Relaxed structures: PtPd3Si4

In PtPd3Si4, a fraction x of the Si atoms was replaced by Ge. Every composition used one cell of 16 atoms with 8 of these sites, and the atoms and the lattice relaxed.

PtPd3Si4 (Cmc21), relaxed in PBEsol (GPAW):
{"group": "Cmc2_1", "cell": {"a": 6.989, "b": 12.067, "c": 5.569}, "sites": [["Pd", "4a", 0, 0.2154, 0.5045], ["Pd", "8b", 0.2472, 0.4709, 0.9961], ["Pt", "4a", 0, 0.2768, 0.0036], ["Si", "4a", 0, 0.0827, 0.1791], ["Si", "4a", 0, 0.4098, 0.6757], ["Si", "8b", 0.2449, 0.3361, 0.3225]]}

PtPd3Si3Ge (Cc), relaxed in PBEsol (GPAW):
{"group": "Cc", "cell": {"a": 7.054, "b": 12.131, "c": 5.607, "beta": 90.2}, "sites": [["Ge", "4a", 0.2449, 0.3354, 0.1783], ["Pd", "4a", 0.2477, 0.472, 0.5079], ["Pd", "4a", 0.2526, 0.029, 0.001], ["Pd", "4a", 0.4976, 0.2853, 0.4972], ["Pt", "4a", 0.0026, 0.2779, 0.4982], ["Si", "4a", 0.0011, 0.0822, 0.3183], ["Si", "4a", 0.2552, 0.1644, 0.6787], ["Si", "4a", 0.4983, 0.0891, 0.3204]]}

PtPd3Si2Ge2 (Cmc21), relaxed in PBEsol (GPAW):
{"group": "Cmc2_1", "cell": {"a": 7.103, "b": 12.215, "c": 5.639}, "sites": [["Ge", "4a", 0, 0.0806, 0.1824], ["Ge", "4a", 0, 0.4119, 0.6769], ["Pd", "4a", 0, 0.2175, 0.5062], ["Pd", "8b", 0.247, 0.4683, 0.9983], ["Pt", "4a", 0, 0.2754, 0.0056], ["Si", "8b", 0.2459, 0.3341, 0.3161]]}

Pt2Pd6SiGe7 (Cm), relaxed in PBEsol (GPAW):
{"group": "Cm", "cell": {"a": 12.304, "b": 7.183, "c": 5.705, "beta": 90.07}, "sites": [["Ge", "2a", 0.0797, 0, 0.185], ["Ge", "2a", 0.4123, 0, 0.682], ["Ge", "2a", 0.4206, 0.5, 0.6872], ["Ge", "4b", 0.1656, 0.256, 0.8166], ["Ge", "4b", 0.3336, 0.2456, 0.3167], ["Pd", "2a", 0.2152, 0, 0.5062], ["Pd", "2a", 0.2835, 0.5, 0.0049], ["Pd", "4b", 0.0303, 0.256, 0.4916], ["Pd", "4b", 0.4725, 0.239, 0.999], ["Pt", "2a", 0.2194, 0.5, 0.4971], ["Pt", "2a", 0.2769, 0, 0.0052], ["Si", "2a", 0.0885, 0.5, 0.1846]]}

PtPd3Ge4 (Cmc21), relaxed in PBEsol (GPAW):
{"group": "Cmc2_1", "cell": {"a": 7.214, "b": 12.324, "c": 5.724}, "sites": [["Ge", "4a", 0, 0.0804, 0.1861], ["Ge", "4a", 0, 0.4134, 0.6831], ["Ge", "8b", 0.2458, 0.3337, 0.3155], ["Pd", "4a", 0, 0.216, 0.5051], ["Pd", "8b", 0.2477, 0.4703, 0.9953], ["Pt", "4a", 0, 0.2775, 0.004]]}
